Relaxed structures: LaBiAl2O6

Shear strain was applied to LaBiAl2O6 between [1-100] and [0001]. The strain is the decrease of the right angle between them, in hundredths of a radian. Only the atoms relaxed in the strained cells.

LaBiAl2O6 (R32), +1.12% shear strain between [1-100] and [0001], relaxed in PBEsol (VASP) (doubtful: the cells may differ in a second way, such as a distortion that only some of them made, so their differences needn't come from the stated change):
{"group": "C2", "cell": {"a": 9.232, "b": 5.356, "c": 5.294, "beta": 124.69}, "sites": [["Al", "4c", 0.2493, 0.0005, 0.7494], ["Bi", "2a", 0, 0.0149, 0], ["La", "2b", 0, 0.5004, 0.5], ["O", "2a", 0, 0.457, 0], ["O", "2b", 0, 0.0322, 0.5], ["O", "4c", 0.2307, 0.7829, 0.4466], ["O", "4c", 0.238, 0.7144, 0.9537]]}

LaBiAl2O6 (R32), +2.25% shear strain between [1-100] and [0001], relaxed in PBEsol (VASP) (doubtful: the cells may differ in a second way, such as a distortion that only some of them made, so their differences needn't come from the stated change):
{"group": "C2", "cell": {"a": 9.265, "b": 5.356, "c": 5.266, "beta": 124.55}, "sites": [["Al", "4c", 0.2492, 0.0004, 0.7492], ["Bi", "2a", 0, 0.0158, 0], ["La", "2b", 0, 0.5005, 0.5], ["O", "2a", 0, 0.4583, 0], ["O", "2b", 0, 0.0305, 0.5], ["O", "4c", 0.2315, 0.7839, 0.4464], ["O", "4c", 0.2391, 0.7132, 0.9536]]}

LaBiAl2O6 (R32), +3.38% shear strain between [1-100] and [0001], relaxed in PBEsol (VASP) (doubtful: the cells may differ in a second way, such as a distortion that only some of them made, so their differences needn't come from the stated change):
{"group": "C2", "cell": {"a": 9.278, "b": 5.356, "c": 5.237, "beta": 124.23}, "sites": [["Al", "4c", 0.2491, 0.9996, 0.7492], ["Bi", "2a", 0, 0.9834, 0], ["La", "2b", 0, 0.4993, 0.5], ["O", "2a", 0, 0.5403, 0], ["O", "2b", 0, 0.9714, 0.5], ["O", "4c", 0.2325, 0.2152, 0.0187], ["O", "4c", 0.2403, 0.288, 0.527]]}
